TaNbN2 (Pc)

TaNbN2 was built from TaNbP2 (Pc; itself made from NbP by substitution) by rearranging the Nb and Ta atoms into a pattern of space group Pc, then replacing P by N.

Structure relaxed by PBEsol in the program VASP. Also run on that structure: LAK (VASP). Relaxed separately: the machine-learned potential MACE-MPA-0.

Computing times, on virtual CPUs of a shared server
Method | k-points | One run
PBEsol (VASP) | 6×6×6 | 2.1 min on 1 CPU
LAK (VASP) | 6×6×6 | 6.4 min on 1 CPU
MACE-MPA-0 | n/a | under 1 s on 1 CPU
One run is the wall time to compute the 8-atom cell from scratch, at fixed geometry with those k-points, plus any analysis of its bands, orbitals and charges, which differs between methods.

Band gap (eV): PBEsol gives 0.48, LAK gives 0.79
Formation energy (eV/atom): PBEsol gives −1.341, MACE-MPA-0 gives −0.988
Volume per atom (Å³): PBEsol gives 10.65, MACE-MPA-0 gives 10.94
Bulk modulus (GPa): MACE-MPA-0 gives 351

In PBEsol the gap is indirect; the valence edge is mainly Nb d and Ta d; the conduction edge is mainly Nb d and Ta d.

At 0 K, MACE-MPA-0 finds no imaginary vibration in a supercell of 64 atoms.

Monoclinic, Pc (No. 7), with a = 4.083 Å, b = 4.084 Å, c = 5.503 Å, β = 111.8°
N 2a (0.080, 0.126, 0.663), 2a (0.582, 0.376, 0.163)
Nb 2a (0.498, 0.125, 0.499)
Ta 2a (0.000, 0.625, 0.500)

Ta has 6 N at 2.20 to 2.25 Å; Nb has 6 N at 2.20 to 2.25 Å.